Computed properties of TiPd5Sb (P4/mmm)

The starting structure is a calculated one from the Alexandria database (agm002358487).

Method
r2SCAN: meta-GGA DFT (our DFT code), gave the structure
HSE06: hybrid DFT (our DFT code), relaxed for itself
PBEsol: plane-wave DFT (our DFT code), relaxed for itself

Computing times, on virtual CPUs of a shared AMD EPYC server
Method | k-points | One run
r2SCAN (our DFT code) | 9×9×5 | 26 s on 1 CPU
PBEsol (our DFT code) | 9×9×5 | 30 s on 1 CPU
LAK (VASP) | 9×9×5 | not given
HSE06 (our DFT code) | 7×7×4 | 49 s on 4 CPUs
PBEsol+DMFT (w2dynamics) | 10×10×6 | not given
One run is the wall time to compute the 7-atom cell from scratch, at fixed geometry with those k-points, plus any analysis of its bands, orbitals and charges, which differs between methods. DMFT's k-points and times are for primitive cells, which can have fewer atoms, and one run covers its bands and all the iterations of its loop.

The resistivity is only the part that phonons cause in a perfect, ordered crystal, by the Boltzmann equation with harmonic phonons and no thermal expansion. In tests, half of 74 compounds measured 1.1 to 2 times r2SCAN's value, or 1.2 to 2.1 times PBEsol's, in part from their defects. A quarter measured more, carbides often several times as much, and a few about a third less than was computed. The mean over directions is the inverse of the mean conductivity, and is near a polycrystal's value. HSE06 tends to make a metal's bands too wide and its moments too large, so a GGA is often nearer to measurement. The density of states is a broadened average over interpolated bands, and can be 20% or more from the value at the Fermi level itself.

Structure
The crystal is tetragonal (P4/mmm). Its primitive cell in POSCAR format:
TiPd5Sb
1.0
3.9579 0 0
0 3.9579 0
0 0 7.4738
Ti Pd Sb
1 5 1
Direct
0 0 0
0.5 0.5 0
0 0.5 0.2539
0 0.5 0.7461
0.5 0 0.2539
0.5 0 0.7461
0.5 0.5 0.5

Properties
Property | r2SCAN | HSE06 | PBEsol
Formation energy (eV/atom) | −0.546 | −0.685 | −0.541
Volume per atom (Å³) | 16.73 | 16.58 | 16.37
Resistivity from phonons at 300 K (mean over directions), in μΩ cm | 43.4 | n/a | 47.7
Bulk modulus (GPa) | n/a | n/a | 166
Density of states at E_F (states/eV per atom) | 0.47 | 0.26 | 0.58

It has no band gap in r2SCAN, and the states at the Fermi level are mainly Ti d and Pd d. It has none in HSE06 either. LAK in the program VASP disagrees on the volume per atom, giving 17.94 Å³. Dynamical mean-field theory (PBEsol+DMFT in w2dynamics; U = 5.1 eV and J = 0.7 eV on Pd d; U = 3.7 eV and J = 0.57 eV on Ti d; a static U of 2 eV on Sb p) describes the paramagnet at 600 K. Such results depend on U and J, and some true Mott insulators stay metals. The paramagnet is a Fermi liquid. It has a mass enhancement of 1.1 and no large unscreened d moment.

Stability
At 0 K, r2SCAN finds no imaginary vibration in a supercell of 126 atoms.